Relaxed structures: ZrMoN2

One point defect at a time was put into strained ZrMoN2: N vacancy; Mo vacancy. The perfect cell has 36 atoms. Its lattice was held, and the atoms relaxed.

ZrMoN2 (P3m1), under -0.5% of biaxial strain in the (0001) plane (on the ordered crystal's own axes), relaxed in PBEsol (VASP):
{"group": "P3m1", "cell": {"a": 2.964, "c": 5.61}, "sites": [["Mo", "1b", "1/3", "2/3", 0.5001], ["N", "1a", 0, 0, 0.2722], ["N", "1a", 0, 0, 0.7276], ["Zr", "1c", "2/3", "1/3", 0.0001]]}

A neutral N vacancy in ZrMoN2 (P3m1), under -0.5% of biaxial strain in the (0001) plane (on the ordered crystal's own axes), 36-atom cell, relaxed in PBEsol (VASP):
{"group": "R3m", "cell": {"a": 8.891, "c": 16.83}, "sites": [["Mo", "9b", 0.2182, 0.4363, 0.8321], ["Mo", "9b", 0.2203, 0.1101, 0.5001], ["Mo", "9b", 0.222, 0.4439, 0.5004], ["N", "3a", 0, 0, 0.2354], ["N", "3a", 0, 0, 0.4237], ["N", "3a", 0, 0, 0.5773], ["N", "3a", 0, 0, 0.7572], ["N", "3a", 0, 0, 0.9102], ["N", "18c", 0.0011, 0.3292, 0.5768], ["N", "18c", 0.0013, 0.336, 0.0905], ["Zr", "9b", 0.1097, 0.5549, 0.3346], ["Zr", "9b", 0.1104, 0.5552, 0.6689], ["Zr", "9b", 0.1106, 0.2212, 0.3311]]}

A neutral Mo vacancy in ZrMoN2 (P3m1), under -0.5% of biaxial strain in the (0001) plane (on the ordered crystal's own axes), 36-atom cell, relaxed in PBEsol (VASP):
{"group": "R3m", "cell": {"a": 8.891, "c": 16.83}, "sites": [["Mo", "3a", 0, 0, 0.3885], ["Mo", "3a", 0, 0, 0.7237], ["Mo", "18c", 0.0029, 0.3341, 0.0555], ["N", "9b", 0.0941, 0.5471, 0.6423], ["N", "9b", 0.0963, 0.5482, 0.7998], ["N", "9b", 0.1103, 0.2205, 0.3112], ["N", "9b", 0.1107, 0.5553, 0.3141], ["N", "9b", 0.1107, 0.2213, 0.8], ["N", "9b", 0.1108, 0.2215, 0.4656], ["Zr", "9b", 0.219, 0.1095, 0.2161], ["Zr", "9b", 0.2197, 0.1098, 0.8942], ["Zr", "9b", 0.2217, 0.1108, 0.5564]]}
